Mn2SnSi (P-6m2)

Mn2SnSi was derived from Fe2SnGe (P-6m2; itself made from CoSn by substitution) by replacing Ge by Si, then replacing Fe by Mn.

Quantum ESPRESSO relaxed the cell in PBEsol, with GBRV 1.5 ultrasoft PBEsol pseudopotentials, cutoffs of 60 Ry for the orbitals and 480 Ry for the density, and Gaussian smearing of 0.1 eV. That geometry also served for revTPSS (VASP). A copy was also relaxed with the machine-learned potential PET-OMat-S.

Computing times, on virtual CPUs of a shared server
Method | k-points | One run
PBEsol (Quantum ESPRESSO) | 8×8×4 | 3.9 min on 16 CPUs
LDA (VASP) | 8×8×4 | not given
revTPSS (VASP) | 8×8×4 | not given
PET-OMat-S | n/a | under 1 s on 1 CPU
One run is the wall time to compute the 12-atom cell from scratch, at fixed geometry with those k-points, plus any analysis of its bands, orbitals and charges, which differs between methods.

The formation energy's elemental references include antiferromagnetic fcc Mn. Bulk Mn2SnSi was computed with parallel spins. At its relaxed geometry under PBEsol, one antiparallel start ends about 105 meV per magnetic atom higher, and no other order was tried.

data_Mn2SnSi
_symmetry_space_group_name_H-M 'P-6m2'
_symmetry_Int_Tables_number 187
_cell_length_a 5.128
_cell_length_b 5.128
_cell_length_c 8.229
_cell_angle_alpha 90
_cell_angle_beta 90
_cell_angle_gamma 120
loop_
_atom_site_label
_atom_site_fract_x
_atom_site_fract_y
_atom_site_fract_z
Mn1 0.0165 0.5083 0
Mn2 0.0187 0.5093 0.5
Si1 0.3333 0.6667 0.2506
Si2 0 0 0
Sn1 0.6667 0.3333 0.2504
Sn2 0 0 0.5

Formation energy (eV/atom): PBEsol gives −0.088, PET-OMat-S gives −0.063
Spin moment per atom (μB): PBEsol gives 0.91, revTPSS gives 1.00
Volume per atom (Å³): PBEsol gives 15.62, PET-OMat-S gives 16.00
Bulk modulus (GPa): PET-OMat-S gives 132

It has no band gap in PBEsol, and the states at the Fermi level are mainly Mn d.

At 0 K, PET-OMat-S finds no imaginary vibration in a supercell of 48 atoms.